Relaxed structures: InAs

One point defect at a time was put into InAs: Li interstitial; H interstitial. The perfect cell has 36 atoms. Its lattice was held, and the atoms relaxed.

InAs (P3m1), relaxed in PBE (GPAW):
{"group": "P3m1", "cell": {"a": 4.356, "c": 7.158}, "sites": [["As", "1b", "1/3", "2/3", 0.8748], ["As", "1c", "2/3", "1/3", 0.3749], ["In", "1b", "1/3", "2/3", 0.5007], ["In", "1c", "2/3", "1/3", 0.0007]]}

A neutral Li interstitial in InAs (P3m1), 36-atom cell, relaxed in PBE (GPAW):
{"group": "R3m", "cell": {"a": 13.068, "c": 21.473}, "sites": [["As", "9b", 0.1106, 0.2211, 0.8759], ["As", "9b", 0.1106, 0.2212, 0.2089], ["As", "9b", 0.1106, 0.5553, 0.2082], ["As", "9b", 0.2184, 0.1092, 0.7092], ["As", "9b", 0.2214, 0.1107, 0.3746], ["As", "9b", 0.2222, 0.4444, 0.7081], ["In", "9b", 0.1051, 0.5526, 0.0026], ["In", "9b", 0.1103, 0.5552, 0.333], ["In", "9b", 0.111, 0.5555, 0.6674], ["In", "9b", 0.2202, 0.4404, 0.8324], ["In", "9b", 0.2203, 0.1101, 0.4997], ["In", "9b", 0.2216, 0.1108, 0.8342], ["Li", "3a", 0, 0, 0.2551]]}

A neutral H interstitial in InAs (P3m1), 36-atom cell, relaxed in PBE (GPAW):
{"group": "R3m", "cell": {"a": 13.068, "c": 21.473}, "sites": [["As", "3a", 0, 0, 0.2993], ["As", "3a", 0, 0, 0.6488], ["As", "3a", 0, 0, 0.9843], ["As", "9b", 0.103, 0.5515, 0.1529], ["As", "9b", 0.1106, 0.2213, 0.8165], ["As", "9b", 0.1109, 0.5555, 0.8169], ["As", "18c", 0.0007, 0.3355, 0.6514], ["H", "3a", 0, 0, 0.3724], ["In", "3a", 0, 0, 0.1093], ["In", "3a", 0, 0, 0.4733], ["In", "3a", 0, 0, 0.7741], ["In", "9b", 0.1021, 0.5511, 0.9413], ["In", "9b", 0.1077, 0.5538, 0.2782], ["In", "9b", 0.1105, 0.221, 0.9414], ["In", "18c", 0.0018, 0.3347, 0.7759]]}
